Relaxed structures: Cu3SbS4

In Cu3SbS4, one Cu atom in 12 (site 1 of 2) was replaced by Mn, Ni or Te. All runs used one cell of 32 atoms, in which the atoms and the lattice relaxed.

Cu3SbS4 (I-42m), relaxed in r2SCAN+rVV10:
{"group": "I-42m", "cell": {"a": 5.348, "c": 10.692}, "sites": [["Cu", "2a", 0, 0, 0], ["Cu", "4d", 0, 0.5, 0.25], ["S", "8i", 0.2377, 0.2377, 0.1319], ["Sb", "2b", 0, 0, 0.5]]}

Mn substituting for Cu (site 1 of 2) in Cu3SbS4 (I-42m), 1 in 12, spin-polarized, relaxed in r2SCAN:
{"group": "I-4m2", "cell": {"a": 7.657, "c": 21.532}, "sites": [["Cu", "2b", 0, 0, 0.5], ["Cu", "2c", 0, 0.5, 0.25], ["Cu", "2d", 0, 0.5, 0.75], ["Cu", "16j", 0.2452, 0.2491, 0.6266], ["Mn", "2a", 0, 0, 0], ["S", "8i", 0, 0.2318, 0.5672], ["S", "8i", 0, 0.2438, 0.0695], ["S", "8i", 0, 0.2622, 0.3148], ["S", "8i", 0, 0.263, 0.8155], ["Sb", "4e", 0, 0, 0.2496], ["Sb", "4f", 0, 0.5, 0.5025]]}

Mn substituting for Cu (site 1 of 2) in Cu3SbS4 (I-42m), 1 in 12, spin-polarized, relaxed in PBEsol:
{"group": "I-4m2", "cell": {"a": 7.61, "c": 21.087}, "sites": [["Cu", "2b", 0, 0, 0.5], ["Cu", "2c", 0, 0.5, 0.25], ["Cu", "2d", 0, 0.5, 0.75], ["Cu", "16j", 0.2465, 0.2513, 0.8744], ["Mn", "2a", 0, 0, 0], ["S", "8i", 0, 0.2145, 0.0687], ["S", "8i", 0, 0.237, 0.5665], ["S", "8i", 0, 0.2651, 0.8151], ["S", "8i", 0, 0.2726, 0.3192], ["Sb", "4e", 0, 0, 0.2533], ["Sb", "4f", 0, 0.5, 0.0031]]}

Mn substituting for Cu (site 1 of 2) in Cu3SbS4 (I-42m), 1 in 12, spin-polarized, relaxed in r2SCAN+rVV10:
{"group": "I-4m2", "cell": {"a": 7.624, "c": 21.429}, "sites": [["Cu", "2b", 0, 0, 0.5], ["Cu", "2c", 0, 0.5, 0.25], ["Cu", "2d", 0, 0.5, 0.75], ["Cu", "16j", 0.2454, 0.2493, 0.6266], ["Mn", "2a", 0, 0, 0], ["S", "8i", 0, 0.2315, 0.5673], ["S", "8i", 0, 0.243, 0.0696], ["S", "8i", 0, 0.2628, 0.315], ["S", "8i", 0, 0.2635, 0.8155], ["Sb", "4e", 0, 0, 0.2497], ["Sb", "4f", 0, 0.5, 0.5024]]}

Ni substituting for Cu (site 1 of 2) in Cu3SbS4 (I-42m), 1 in 12, relaxed in r2SCAN:
{"group": "I-4m2", "cell": {"a": 7.603, "c": 21.362}, "sites": [["Cu", "2b", 0, 0, 0.5], ["Cu", "2c", 0, 0.5, 0.25], ["Cu", "2d", 0, 0.5, 0.75], ["Cu", "16j", 0.2466, 0.2471, 0.1243], ["Ni", "2a", 0, 0, 0], ["S", "8i", 0, 0.2208, 0.0646], ["S", "8i", 0, 0.2406, 0.5655], ["S", "8i", 0, 0.2618, 0.8153], ["S", "8i", 0, 0.2659, 0.3179], ["Sb", "4e", 0, 0, 0.252], ["Sb", "4f", 0, 0.5, 0.0026]]}

Ni substituting for Cu (site 1 of 2) in Cu3SbS4 (I-42m), 1 in 12, relaxed in PBEsol:
{"group": "I-4m2", "cell": {"a": 7.557, "c": 21.14}, "sites": [["Cu", "2b", 0, 0, 0.5], ["Cu", "2c", 0, 0.5, 0.25], ["Cu", "2d", 0, 0.5, 0.75], ["Cu", "16j", 0.2471, 0.2474, 0.8757], ["Ni", "2a", 0, 0, 0], ["S", "8i", 0, 0.2172, 0.0657], ["S", "8i", 0, 0.2373, 0.5661], ["S", "8i", 0, 0.2661, 0.8163], ["S", "8i", 0, 0.2705, 0.319], ["Sb", "4e", 0, 0, 0.2521], ["Sb", "4f", 0, 0.5, 0.0032]]}

Ni substituting for Cu (site 1 of 2) in Cu3SbS4 (I-42m), 1 in 12, relaxed in r2SCAN+rVV10:
{"group": "I-4m2", "cell": {"a": 7.569, "c": 21.266}, "sites": [["Cu", "2b", 0, 0, 0.5], ["Cu", "2c", 0, 0.5, 0.25], ["Cu", "2d", 0, 0.5, 0.75], ["Cu", "16j", 0.2469, 0.2473, 0.1242], ["Ni", "2a", 0, 0, 0], ["S", "8i", 0, 0.2207, 0.0648], ["S", "8i", 0, 0.2401, 0.5656], ["S", "8i", 0, 0.2624, 0.8154], ["S", "8i", 0, 0.2662, 0.3179], ["Sb", "4e", 0, 0, 0.2519], ["Sb", "4f", 0, 0.5, 0.0028]]}

Te substituting for Cu (site 1 of 2) in Cu3SbS4 (I-42m), 1 in 12, relaxed in r2SCAN:
32
Lattice="5.4643 -5.4643 0 5.4129 5.4129 -0.0124 5.4259 -0.0384 10.8705" pbc="T T T"
Sb 8.034 -2.891 0.116
Cu 5.446 -0.014 0.121
Sb 8.117 2.657 0.141
S 6.765 -1.312 1.535
S 4.149 1.304 1.535
S 9.43 1.333 1.664
S 6.793 3.969 1.664
Cu 5.391 -2.65 2.789
Cu 2.81 -0.07 2.789
Cu 8.09 -0.027 2.885
Cu 5.433 2.63 2.885
S 6.853 -4.071 3.865
S 9.463 -1.461 4.028
S 4.078 -1.382 4.191
S 6.823 1.362 4.208
Cu 8.108 -2.817 5.278
Sb 10.92 -0.005 5.362
Cu 8.163 2.703 5.522
Sb 5.452 -0.008 5.718
S 9.187 -4.053 6.826
S 6.871 -1.738 6.826
S 12.243 -1.4 6.853
S 9.525 1.318 6.853
Cu 10.547 -2.553 7.908
Cu 8.371 -0.378 7.908
S 6.697 1.237 8.092
Cu 13.535 -0.086 8.239
Cu 10.838 2.61 8.239
S 9.472 4.012 9.427
S 9.586 -1.338 9.561
S 12.138 1.213 9.565
Te 5.903 0.442 10.188

Te substituting for Cu (site 1 of 2) in Cu3SbS4 (I-42m), 1 in 12, relaxed in PBEsol:
32
Lattice="5.4165 -5.4165 0 5.379 5.379 -0.0182 5.3792 -0.0373 10.7406" pbc="T T T"
Sb 7.957 -2.872 0.083
Cu 5.411 -0.002 0.131
Sb 8.055 2.643 0.101
S 6.695 -1.282 1.523
S 4.13 1.283 1.523
S 9.385 1.311 1.644
S 6.723 3.972 1.644
Cu 5.346 -2.627 2.751
Cu 2.785 -0.067 2.751
Cu 8.032 -0.02 2.839
Cu 5.392 2.62 2.839
S 6.817 -4.012 3.794
S 9.367 -1.462 3.959
S 4.025 -1.387 4.122
S 6.795 1.383 4.119
Cu 8.042 -2.787 5.201
Sb 10.837 0.008 5.3
Cu 8.101 2.689 5.454
Sb 5.419 0.006 5.663
S 9.091 -3.983 6.773
S 6.846 -1.738 6.773
S 12.172 -1.417 6.791
S 9.412 1.343 6.791
Cu 10.47 -2.52 7.827
Cu 8.309 -0.359 7.827
S 6.634 1.221 8.01
Cu 13.422 -0.069 8.123
Cu 10.76 2.593 8.123
S 9.423 4.01 9.285
S 9.539 -1.29 9.439
S 12.004 1.175 9.412
Te 5.827 0.415 10.129

Te substituting for Cu (site 1 of 2) in Cu3SbS4 (I-42m), 1 in 12, relaxed in r2SCAN+rVV10:
32
Lattice="5.435 -5.435 0 5.3904 5.3904 -0.0215 5.3909 -0.0441 10.8039" pbc="T T T"
Sb 7.993 -2.873 0.099
Cu 5.423 -0.008 0.124
Sb 8.078 2.647 0.13
S 6.728 -1.302 1.522
S 4.129 1.297 1.522
S 9.389 1.315 1.641
S 6.746 3.958 1.641
Cu 5.354 -2.633 2.765
Cu 2.798 -0.077 2.765
Cu 8.047 -0.025 2.867
Cu 5.406 2.616 2.867
S 6.82 -4.045 3.823
S 9.414 -1.452 4.002
S 4.053 -1.378 4.167
S 6.791 1.36 4.178
Cu 8.065 -2.801 5.236
Sb 10.873 0.008 5.316
Cu 8.125 2.694 5.488
Sb 5.427 -0.004 5.692
S 9.126 -4.039 6.787
S 6.827 -1.74 6.787
S 12.176 -1.394 6.808
S 9.472 1.31 6.808
Cu 10.479 -2.535 7.855
Cu 8.331 -0.387 7.855
S 6.672 1.241 8.019
Cu 13.462 -0.09 8.187
Cu 10.776 2.596 8.187
S 9.425 3.994 9.375
S 9.534 -1.332 9.511
S 12.067 1.201 9.495
Te 5.873 0.442 10.123
